Relaxed structures: Ga3As2Sb

Films of Ga3As2Sb with (11-20) faces were cut to different thicknesses. Each has the bulk's composition, and bare surfaces. Indices refer to the conventional cell of the ordered crystal (P3m1). On the cubic axes of the simpler crystal in which As and Sb aren't told apart, (11-20) is of the type {110}. The in-plane lattice was held at the bulk's, and all atoms relaxed.

The (11-20) surface of Ga3As2Sb (P3m1), 4.1 Å film, relaxed in PBEsol (VASP):
12
Lattice="10.0814 0 0 0 7.127 0 0 0 15.0576" pbc="T T F"
Sb 9.119 1.374 6.05
As 2.423 3.779 6.326
As 5.712 6.087 6.343
Ga 6.775 0.981 7.213
Ga 0.2 3.411 7.256
Ga 3.494 5.749 7.29
Ga 3.494 2.186 7.767
Ga 6.775 4.544 7.845
Ga 0.2 6.975 7.802
As 2.423 0.215 8.731
As 5.712 2.524 8.715
Sb 9.119 4.937 9.008

The (11-20) surface of Ga3As2Sb (P3m1), 8.2 Å film, relaxed in PBEsol (VASP):
24
Lattice="10.0814 0 0 0 7.127 0 0 0 19.1728" pbc="T T F"
Sb 9.224 1.136 5.984
As 2.625 3.556 6.339
As 5.837 5.93 6.365
Ga 0.266 3.318 6.895
Ga 6.787 0.96 7.034
Ga 3.53 5.705 7.089
Ga 0.01 0.181 8.319
Ga 3.264 2.492 8.477
Ga 6.525 4.863 8.487
As 2.464 0.132 8.621
As 5.741 2.494 8.626
Sb 9.173 4.867 8.625
Sb 9.173 1.304 10.547
As 5.741 6.058 10.546
As 2.464 3.696 10.552
Ga 6.525 1.3 10.686
Ga 3.264 6.056 10.696
Ga 0.01 3.745 10.854
Ga 3.53 2.141 12.084
Ga 6.787 4.524 12.139
Ga 0.266 6.881 12.278
As 5.837 2.366 12.807
As 2.625 7.119 12.833
Sb 9.224 4.699 13.189
